Monoclinic As4P3I3 from first principles

The starting structure is that of As2Se3 (C2/m), with Se replaced by equal parts of P and I in one ordered arrangement.

Method
The geometry is from PBE+D3(BJ) (420 eV cutoff) under symmetry constraints.

Computing times, on virtual CPUs of a shared Intel Xeon (Granite Rapids) server
Method | k-points | One run
PBE+D3(BJ) | 8×8×3 | 2.2 min on 2 CPUs
r2SCAN+D4 | 8×8×3 | 4.3 min on 1 CPU
One run is the wall time to compute the 10-atom cell from scratch, at fixed geometry with those k-points, plus any analysis of its bands, orbitals and charges, which differs between methods.

The density of states is a broadened average over interpolated bands, and can be 20% or more from the value at the Fermi level itself. The formation energy's elemental references include the I2 molecule and orthorhombic P.

Properties
Property | PBE+D3(BJ)
Formation energy (eV/atom) | 0.147
Volume per atom (Å³) | 26.29
Density of states at E_F (states/eV per atom) | 0.34

It has no band gap in PBE+D3(BJ), and the states at the Fermi level are mainly P p and As p.

Stability
In PBE+D3(BJ) it is unstable against its elements.

Structure
data_As4P3I3
_symmetry_space_group_name_H-M 'Cm'
_symmetry_Int_Tables_number 8
_cell_length_a 14.158
_cell_length_b 3.696
_cell_length_c 10.069
_cell_angle_alpha 90
_cell_angle_beta 93.92
_cell_angle_gamma 90
loop_
_atom_site_label
_atom_site_fract_x
_atom_site_fract_y
_atom_site_fract_z
P1 0.9248 0 0.3584
P2 0.775 0 0.6347
P3 0.6618 0 0.9773
As1 0.386 0 0.4885
As2 0.6399 0 0.5301
As3 0.7908 0 0.1474
As4 0.2112 0 0.8391
I1 0.031 0 0.7333
I2 0.1718 0 0.2758
I3 0.4077 0 0.0154